Crystal record: BaRhPd2Ga4 (R-3m)

The starting structure is a calculated one from the Alexandria database (agm004801743).

How was it computed?
r2SCAN: meta-GGA DFT (our DFT code), gave the structure
HSE06: hybrid DFT (our DFT code), at the r2SCAN geometry
PBEsol: plane-wave DFT (our DFT code), relaxed for itself
MACE-MPA-0: machine-learned potential, relaxed for itself

Computing times, on virtual CPUs of a shared AMD EPYC server
Method | k-points | One run
r2SCAN (our DFT code) | 10×10×10 | 2.3 min on 1 CPU
r2SCAN (VASP) | 10×10×10 | not given
PBEsol (our DFT code) | 10×10×10 | 91 s on 1 CPU
r2SCAN+D3(BJ)+SOC (our DFT code) | 10×10×10 | 78 s on 4 CPUs
HSE06 (our DFT code) | 10×10×10 | 66 s on 16 CPUs
MACE-MPA-0 | n/a | under 1 s on 1 CPU
One run is the wall time to compute the 8-atom cell from scratch, at fixed geometry with those k-points, plus any analysis of its bands, orbitals and charges, which differs between methods.

HSE06 tends to make a metal's bands too wide and its moments too large, so a GGA is often nearer to measurement. The density of states is a broadened average over interpolated bands, and can be 20% or more from the value at the Fermi level itself.

Where are the atoms?
The crystal is trigonal (R-3m). Its primitive cell in fractional coordinates:
a, b, c = 4.263, 4.263, 10.129 Å; α, β, γ = 102.15°, 102.15°, 60°
Ga 0.1357 0.1357 0.4071
Ga 0.8643 0.8643 0.5929
Ga 0.4114 0.4114 0.2341
Ga 0.5886 0.5886 0.7659
Rh 0.5 0.5 0.5
Pd 0.2257 0.2257 0.6771
Pd 0.7743 0.7743 0.3229
Ba 0 0 0

What is known of its stability?
At 0 K, PBEsol finds no imaginary vibration at the zone centre.

What does the calculation predict?
Property | Method and value
Formation energy (eV/atom) | r2SCAN gives −0.644, PBEsol gives −0.629, MACE-MPA-0 gives −0.616
Volume per atom (Å³) | r2SCAN gives 19.33, PBEsol gives 18.83, MACE-MPA-0 gives 19.89
Bulk modulus (GPa) | PBEsol gives 84, MACE-MPA-0 gives 64
Density of states at E_F (states/eV per atom) | r2SCAN gives 0.44, HSE06 gives 0.37, PBEsol gives 0.48
Shear modulus (GPa) | PBEsol gives 34, MACE-MPA-0 gives 28
Debye temperature from elasticity (K) | PBEsol gives 258, MACE-MPA-0 gives 236

It has no band gap in r2SCAN. It has none in HSE06 either.